Relaxed structures: MnFe2ZnN

In MnFe2ZnN, a fraction x of the Zn atoms was replaced by Mg. Every composition used one cell of 10 atoms with 2 of these sites, and the atoms and the lattice relaxed.

MnFe2ZnN (P4/mmm), spin-polarized, relaxed in r2SCAN+rVV10:
{"group": "P4/mmm", "cell": {"a": 3.76, "c": 4.002}, "sites": [["Fe", "2e", 0, 0.5, 0.5], ["Mn", "1a", 0, 0, 0], ["N", "1b", 0, 0, 0.5], ["Zn", "1c", 0.5, 0.5, 0]]}

MnFe2ZnN (P4/mmm), spin-polarized, relaxed in HSE06:
{"group": "P4/mmm", "cell": {"a": 3.844, "c": 4.031}, "sites": [["Fe", "2e", 0, 0.5, 0.5], ["Mn", "1a", 0, 0, 0], ["N", "1b", 0, 0, 0.5], ["Zn", "1c", 0.5, 0.5, 0]]}

MnFe2ZnN (P4/mmm), spin-polarized, relaxed in HSEsol:
{"group": "P4/mmm", "cell": {"a": 3.787, "c": 3.989}, "sites": [["Fe", "2e", 0, 0.5, 0.5], ["Mn", "1a", 0, 0, 0], ["N", "1b", 0, 0, 0.5], ["Zn", "1c", 0.5, 0.5, 0]]}

Mn2Fe4MgZnN2 (I4/mmm), spin-polarized, relaxed in PBEsol:
{"group": "I4/mmm", "cell": {"a": 5.287, "c": 7.442}, "sites": [["Fe", "8f", 0.25, 0.25, 0.25], ["Mg", "2a", 0, 0, 0], ["Mn", "4c", 0, 0.5, 0], ["N", "4d", 0, 0.5, 0.25], ["Zn", "2b", 0, 0, 0.5]]}

Mn2Fe4MgZnN2 (I4/mmm), spin-polarized, relaxed in r2SCAN+rVV10:
{"group": "I4/mmm", "cell": {"a": 5.358, "c": 8.097}, "sites": [["Fe", "8f", 0.25, 0.25, 0.25], ["Mg", "2a", 0, 0, 0], ["Mn", "4c", 0, 0.5, 0], ["N", "4d", 0, 0.5, 0.25], ["Zn", "2b", 0, 0, 0.5]]}

Mn2Fe4MgZnN2 (I4/mmm), spin-polarized, relaxed in HSEsol:
{"group": "I4/mmm", "cell": {"a": 5.36, "c": 8.12}, "sites": [["Fe", "8f", 0.25, 0.25, 0.25], ["Mg", "2a", 0, 0, 0], ["Mn", "4c", 0, 0.5, 0], ["N", "4d", 0, 0.5, 0.25], ["Zn", "2b", 0, 0, 0.5]]}

MnFe2MgN (P4/mmm), spin-polarized, relaxed in r2SCAN:
{"group": "P4/mmm", "cell": {"a": 3.832, "c": 4.109}, "sites": [["Fe", "2e", 0, 0.5, 0.5], ["Mg", "1c", 0.5, 0.5, 0], ["Mn", "1a", 0, 0, 0], ["N", "1b", 0, 0, 0.5]]}

MnFe2MgN (P4/mmm), spin-polarized, relaxed in PBEsol:
{"group": "P4/mmm", "cell": {"a": 3.77, "c": 3.743}, "sites": [["Fe", "2e", 0, 0.5, 0.5], ["Mg", "1c", 0.5, 0.5, 0], ["Mn", "1a", 0, 0, 0], ["N", "1b", 0, 0, 0.5]]}

MnFe2MgN (P4/mmm), spin-polarized, relaxed in r2SCAN+rVV10:
{"group": "P4/mmm", "cell": {"a": 3.823, "c": 4.095}, "sites": [["Fe", "2e", 0, 0.5, 0.5], ["Mg", "1c", 0.5, 0.5, 0], ["Mn", "1a", 0, 0, 0], ["N", "1b", 0, 0, 0.5]]}
